Relaxed structures: Hf2Se3Te

Biaxial strain was applied to a sheet of Hf2Se3Te in its plane. Positive strain is tensile. Only the atoms relaxed in the strained cells.

A sheet of Hf2Se3Te, relaxed in PBEsol (VASP):
6
Lattice="6.4961 0 0 0 3.7443 0 0 0 16.4261" pbc="T T F"
Te 5.405 1.872 6.5
Se 2.172 0 6.808
Hf 0.026 0 8.377
Hf 3.221 1.872 8.365
Se 4.346 0 9.886
Se 1.07 1.872 9.91

A sheet of Hf2Se3Te, +0.8% biaxial strain in its plane, relaxed in PBEsol (VASP):
6
Lattice="6.5479 0 0 0 3.7737 0 0 0 16.4261" pbc="T T F"
Te 5.448 1.887 6.514
Se 2.189 0 6.821
Hf 0.027 0 8.377
Hf 3.246 1.887 8.365
Se 4.381 0 9.871
Se 1.078 1.887 9.896

A sheet of Hf2Se3Te, +1.6% biaxial strain in its plane, relaxed in PBEsol (VASP):
6
Lattice="6.5998 0 0 0 3.8036 0 0 0 16.4261" pbc="T T F"
Te 5.492 1.902 6.528
Se 2.208 0 6.835
Hf 0.027 0 8.377
Hf 3.27 1.902 8.366
Se 4.417 0 9.857
Se 1.086 1.902 9.882

A sheet of Hf2Se3Te, +2.4% biaxial strain in its plane, relaxed in PBEsol (VASP):
6
Lattice="6.6518 0 0 0 3.8336 0 0 0 16.4261" pbc="T T F"
Te 5.535 1.917 6.543
Se 2.225 0 6.849
Hf 0.028 0 8.376
Hf 3.296 1.917 8.367
Se 4.452 0 9.843
Se 1.094 1.917 9.868
